Relaxed structures: Mo2RhCoAl4

In Mo2RhCoAl4 at 12 GPa, every Mo atom was replaced by Nb, Ta or W. Each began in the structure of Mo2RhCoAl4, and the atoms and the lattice relaxed at 12 GPa within its symmetry.

Nb2RhCoAl4 (R-3m), at 12 GPa, spin-polarized, relaxed in PBE (VASP):
{"group": "R-3m", "cell": {"a": 4.293, "c": 20.987}, "sites": [["Al", "6c", 0, 0, 0.1259], ["Al", "6c", 0, 0, 0.3765], ["Co", "3a", 0, 0, 0], ["Nb", "6c", 0, 0, 0.2538], ["Rh", "3b", 0, 0, 0.5]]}

Ta2RhCoAl4 (R-3m), at 12 GPa, spin-polarized, relaxed in PBE (VASP):
{"group": "R-3m", "cell": {"a": 4.308, "c": 20.965}, "sites": [["Al", "6c", 0, 0, 0.1258], ["Al", "6c", 0, 0, 0.377], ["Co", "3a", 0, 0, 0], ["Rh", "3b", 0, 0, 0.5], ["Ta", "6c", 0, 0, 0.2539]]}

W2RhCoAl4 (R-3m), at 12 GPa, spin-polarized, relaxed in PBE (VASP):
{"group": "R-3m", "cell": {"a": 4.236, "c": 20.716}, "sites": [["Al", "6c", 0, 0, 0.125], ["Al", "6c", 0, 0, 0.3754], ["Co", "3a", 0, 0, 0], ["Rh", "3b", 0, 0, 0.5], ["W", "6c", 0, 0, 0.2524]]}
